Relaxed structures: SnSiGe2

In SnSiGe2, one Sn atom in 9 (site 3 of 3) was replaced by In, Ta or Bi. All runs used one cell of 36 atoms, in which the atoms and the lattice relaxed.

SnSiGe2 (P3m1), relaxed in PBEsol (GPAW):
{"group": "P3m1", "cell": {"a": 4.126, "c": 20.232}, "sites": [["Ge", "1a", 0, 0, 0.1353], ["Ge", "1a", 0, 0, 0.622], ["Ge", "1b", "1/3", "2/3", 0.4433], ["Ge", "1b", "1/3", "2/3", 0.9556], ["Ge", "1c", "2/3", "1/3", 0.2897], ["Ge", "1c", "2/3", "1/3", 0.8023], ["Si", "1b", "1/3", "2/3", 0.3249], ["Si", "1b", "1/3", "2/3", 0.8374], ["Si", "1c", "2/3", "1/3", 0.1704], ["Sn", "1a", 0, 0, 0.0048], ["Sn", "1a", 0, 0, 0.4926], ["Sn", "1c", "2/3", "1/3", 0.6717]]}

In substituting for Sn (site 3 of 3) in SnSiGe2 (P3m1), 1 in 9, relaxed in PBEsol (GPAW):
{"group": "P31m", "cell": {"a": 7.131, "c": 20.274}, "sites": [["Ge", "1a", 0, 0, 0.1359], ["Ge", "1a", 0, 0, 0.6222], ["Ge", "2b", "1/3", "2/3", 0.136], ["Ge", "2b", "1/3", "2/3", 0.621], ["Ge", "3c", 0, 0.3326, 0.2898], ["Ge", "3c", 0, 0.3344, 0.8021], ["Ge", "3c", 0, 0.6669, 0.9553], ["Ge", "3c", 0, 0.6717, 0.4434], ["In", "1a", 0, 0, 0.4946], ["Si", "3c", 0, 0.3331, 0.1706], ["Si", "3c", 0, 0.6653, 0.3254], ["Si", "3c", 0, 0.6672, 0.8372], ["Sn", "1a", 0, 0, 0.0054], ["Sn", "2b", "1/3", "2/3", 0.0053], ["Sn", "2b", "1/3", "2/3", 0.4907], ["Sn", "3c", 0, 0.3327, 0.6716]]}

Ta substituting for Sn (site 3 of 3) in SnSiGe2 (P3m1), 1 in 9, relaxed in PBEsol (GPAW):
{"group": "P31m", "cell": {"a": 7.098, "c": 20.368}, "sites": [["Ge", "1a", 0, 0, 0.136], ["Ge", "1a", 0, 0, 0.6234], ["Ge", "2b", "1/3", "2/3", 0.1351], ["Ge", "2b", "1/3", "2/3", 0.6211], ["Ge", "3c", 0, 0.3331, 0.2889], ["Ge", "3c", 0, 0.3346, 0.8029], ["Ge", "3c", 0, 0.6676, 0.9555], ["Ge", "3c", 0, 0.6925, 0.4414], ["Si", "3c", 0, 0.3341, 0.1702], ["Si", "3c", 0, 0.6661, 0.3237], ["Si", "3c", 0, 0.6672, 0.838], ["Sn", "1a", 0, 0, 0.0064], ["Sn", "2b", "1/3", "2/3", 0.0054], ["Sn", "2b", "1/3", "2/3", 0.4909], ["Sn", "3c", 0, 0.3349, 0.673], ["Ta", "1a", 0, 0, 0.4987]]}

Bi substituting for Sn (site 3 of 3) in SnSiGe2 (P3m1), 1 in 9, relaxed in PBEsol (GPAW):
{"group": "P31m", "cell": {"a": 7.188, "c": 20.257}, "sites": [["Bi", "1a", 0, 0, 0.4937], ["Ge", "1a", 0, 0, 0.1347], ["Ge", "1a", 0, 0, 0.6298], ["Ge", "2b", "1/3", "2/3", 0.1345], ["Ge", "2b", "1/3", "2/3", 0.6236], ["Ge", "3c", 0, 0.3335, 0.2885], ["Ge", "3c", 0, 0.3339, 0.8044], ["Ge", "3c", 0, 0.6557, 0.4407], ["Ge", "3c", 0, 0.6673, 0.956], ["Si", "3c", 0, 0.3333, 0.169], ["Si", "3c", 0, 0.6672, 0.3224], ["Si", "3c", 0, 0.6681, 0.8377], ["Sn", "1a", 0, 0, 0.0042], ["Sn", "2b", "1/3", "2/3", 0.0037], ["Sn", "2b", "1/3", "2/3", 0.4937], ["Sn", "3c", 0, 0.3375, 0.6734]]}
